Relaxed structures: Al

One point defect at a time was put into pure Al: Al vacancy (site 1 of 2); Al vacancy (site 2 of 2); Al interstitial. The perfect cell has 36 atoms. Its lattice was held, and the atoms relaxed.

A neutral Al interstitial in Al (P63/mmc), 36-atom cell, relaxed in r2SCAN (VASP):
{"group": "C2/m", "cell": {"a": 14.594, "b": 8.426, "c": 9.315, "beta": 90.0}, "sites": [["Al", "2c", 0, 0, 0.5], ["Al", "4g", 0, 0.3162, 0], ["Al", "4h", 0, 0.3453, 0.5], ["Al", "4i", 0.0551, 0.5, 0.241], ["Al", "4i", 0.0553, 0, 0.0898], ["Al", "4i", 0.1052, 0, 0.7523], ["Al", "4i", 0.162, 0.5, 0.9984], ["Al", "4i", 0.1676, 0.5, 0.5016], ["Al", "4i", 0.2187, 0, 0.2495], ["Al", "8j", 0.0585, 0.1937, 0.2816], ["Al", "8j", 0.1121, 0.3356, 0.7487], ["Al", "8j", 0.1683, 0.1658, 0.5071], ["Al", "8j", 0.1751, 0.1758, 0.9877], ["Al", "8j", 0.2228, 0.3363, 0.2528]]}

A neutral Al interstitial in Al (P63/mmc), 36-atom cell, relaxed in PBEsol (VASP):
{"group": "C2/m", "cell": {"a": 14.672, "b": 8.471, "c": 9.403, "beta": 90.0}, "sites": [["Al", "2c", 0, 0, 0.5], ["Al", "4g", 0, 0.3145, 0], ["Al", "4h", 0, 0.3463, 0.5], ["Al", "4i", 0.055, 0.5, 0.239], ["Al", "4i", 0.0552, 0, 0.0909], ["Al", "4i", 0.1054, 0, 0.7502], ["Al", "4i", 0.1617, 0.5, 0.998], ["Al", "4i", 0.1678, 0.5, 0.5023], ["Al", "4i", 0.2185, 0, 0.2498], ["Al", "8j", 0.0582, 0.1939, 0.2831], ["Al", "8j", 0.1121, 0.3357, 0.7486], ["Al", "8j", 0.1684, 0.1658, 0.5076], ["Al", "8j", 0.1751, 0.1751, 0.9851], ["Al", "8j", 0.2221, 0.3362, 0.2533]]}
